Crystal record: VCrMo4N6 (P3m1)

VCrMo4N6 was derived from NbWMo4N6 (P3m1; itself made from MoN by substitution) by replacing W by Cr, then replacing Nb by V.

How was it computed?
Structure relaxed by PBE in the program VASP. Relaxed separately: the machine-learned potential PET-OMat-S.

Computing times, on virtual CPUs of a shared server
Method | k-points | One run
PBE (VASP) | 13×13×2 | 2.2 min on 4 CPUs
PET-OMat-S | n/a | under 1 s on 1 CPU
One run is the wall time to compute the 12-atom cell from scratch, at fixed geometry with those k-points, plus any analysis of its bands, orbitals and charges, which differs between methods.

A machine-learned potential finds that this structure, once disturbed, distorts and gains at least 6 meV per atom. The density of states is a broadened average over interpolated bands, and can be 20% or more from the value at the Fermi level itself. The properties listed below are for a state with no moment on Cr.

Where are the atoms?
The crystal is trigonal, P3m1 (No. 156), with a = 2.824 Å, c = 16.589 Å. Its sites are N 1c (2/3, 1/3, 0.0903), 1b (1/3, 2/3, 0.2638), 1c (2/3, 1/3, 0.4157), 1b (1/3, 2/3, 0.5705), 1c (2/3, 1/3, 0.7442), 1b (1/3, 2/3, 0.9173); V 1a (0, 0, 0.4925); Mo 1a (0, 0, 0.0033), 1a (0, 0, 0.1761), 1a (0, 0, 0.6581), 1a (0, 0, 0.8309); Cr 1a (0, 0, 0.3373).

What does the calculation predict?
Property | Method and value
Formation energy (eV/atom) | PBE gives −0.535, PET-OMat-S gives −0.600
Volume per atom (Å³) | PBE gives 9.55, PET-OMat-S gives 9.57
Bulk modulus (GPa) | PET-OMat-S gives 315
Density of states within 0.4 eV of E_F (states/eV per atom) | PBE gives 0.56

It has no band gap in PBE, and the states at the Fermi level are mainly Mo d and Cr d.

What is known of its stability?
At 0 K, PET-OMat-S finds it unstable, with imaginary vibration in a supercell of 48 atoms (down to 128i cm⁻¹).